Relaxed structures: WN

In WN, every W atom was replaced by Cr, Mo or Ta. Each began in the structure of WN, and the atoms and the lattice relaxed within its symmetry.

CrN (P-6m2), relaxed in PBEsol (Quantum ESPRESSO):
{"group": "P-6m2", "cell": {"a": 2.647, "c": 2.57}, "sites": [["Cr", "1f", "2/3", "1/3", 0.5], ["N", "1a", 0, 0, 0]]}

CrN (P-6m2), held on the lattice of WN, spin-polarized, relaxed in PBEsol (Quantum ESPRESSO):
{"group": "P-6m2", "cell": {"a": 2.845, "c": 2.876}, "sites": [["Cr", "1f", "2/3", "1/3", 0.5], ["N", "1a", 0, 0, 0]]}
